Relaxed structures: WVS2Se2

In WVS2Se2, one S atom in 8 (next to 3 W) was replaced by N or P. All runs used one cell of 24 atoms, in which the atoms and the lattice relaxed.

WVS2Se2 (P3m1), spin-polarized, relaxed in r2SCAN+D3(BJ) (VASP):
{"group": "P3m1", "cell": {"a": 3.239, "c": 12.541}, "sites": [["S", "1b", "1/3", "2/3", 0.6249], ["S", "1c", "2/3", "1/3", 0.1298], ["Se", "1b", "1/3", "2/3", 0.8818], ["Se", "1c", "2/3", "1/3", 0.3739], ["V", "1b", "1/3", "2/3", 0.2433], ["W", "1c", "2/3", "1/3", 0.7463]]}

N substituting for S (next to 3 W) in WVS2Se2 (P3m1), 1 in 8, spin-polarized, relaxed in r2SCAN+D3(BJ) (VASP):
{"group": "P3m1", "cell": {"a": 6.452, "c": 12.499}, "sites": [["N", "1a", 0, 0, 0.6645], ["S", "1c", "2/3", "1/3", 0.13], ["S", "3d", 0.0025, 0.5013, 0.6201], ["S", "3d", 0.1671, 0.3343, 0.1298], ["Se", "1a", 0, 0, 0.8897], ["Se", "1c", "2/3", "1/3", 0.3754], ["Se", "3d", 0.0019, 0.5009, 0.8751], ["Se", "3d", 0.1659, 0.3318, 0.3752], ["V", "1a", 0, 0, 0.243], ["V", "3d", 0.0002, 0.5001, 0.2444], ["W", "1c", "2/3", "1/3", 0.7401], ["W", "3d", 0.1574, 0.3148, 0.7412]]}

N substituting for S (next to 3 W) in WVS2Se2 (P3m1), 1 in 8, spin-polarized, relaxed in rev-vdW-DF2 (VASP):
{"group": "P3m1", "cell": {"a": 6.448, "c": 12.45}, "sites": [["N", "1a", 0, 0, 0.665], ["S", "1c", "2/3", "1/3", 0.1278], ["S", "3d", 0.0024, 0.5012, 0.6195], ["S", "3d", 0.167, 0.334, 0.1279], ["Se", "1a", 0, 0, 0.8929], ["Se", "1c", "2/3", "1/3", 0.3753], ["Se", "3d", 0.0017, 0.5009, 0.8789], ["Se", "3d", 0.166, 0.332, 0.3751], ["V", "1a", 0, 0, 0.2408], ["V", "3d", 0.5001, 0.0001, 0.2419], ["W", "1c", "2/3", "1/3", 0.7414], ["W", "3d", 0.158, 0.3159, 0.7422]]}

P substituting for S (next to 3 W) in WVS2Se2 (P3m1), 1 in 8, spin-polarized, relaxed in r2SCAN+D3(BJ) (VASP):
{"group": "P3m1", "cell": {"a": 6.512, "c": 12.347}, "sites": [["P", "1a", 0, 0, 0.6206], ["S", "1c", "2/3", "1/3", 0.1319], ["S", "3d", 0.0006, 0.5003, 0.6211], ["S", "3d", 0.1669, 0.3338, 0.1316], ["Se", "1a", 0, 0, 0.88], ["Se", "1c", "2/3", "1/3", 0.3786], ["Se", "3d", 0.166, 0.332, 0.3787], ["Se", "3d", 0.5011, 0.0021, 0.8799], ["V", "1a", 0, 0, 0.2459], ["V", "3d", 0.0001, 0.5, 0.2467], ["W", "1c", "2/3", "1/3", 0.7423], ["W", "3d", 0.1663, 0.3326, 0.7422]]}

P substituting for S (next to 3 W) in WVS2Se2 (P3m1), 1 in 8, spin-polarized, relaxed in rev-vdW-DF2 (VASP):
{"group": "P3m1", "cell": {"a": 6.505, "c": 12.272}, "sites": [["P", "1a", 0, 0, 0.6185], ["S", "1c", "2/3", "1/3", 0.1303], ["S", "3d", 0.0004, 0.5002, 0.6198], ["S", "3d", 0.1669, 0.3338, 0.1299], ["Se", "1a", 0, 0, 0.8834], ["Se", "1c", "2/3", "1/3", 0.379], ["Se", "3d", 0.1658, 0.3316, 0.3791], ["Se", "3d", 0.5009, 0.0019, 0.8839], ["V", "1a", 0, 0, 0.2436], ["V", "3d", 0.0001, 0.5, 0.2448], ["W", "1c", "2/3", "1/3", 0.7435], ["W", "3d", 0.1666, 0.3332, 0.7431]]}
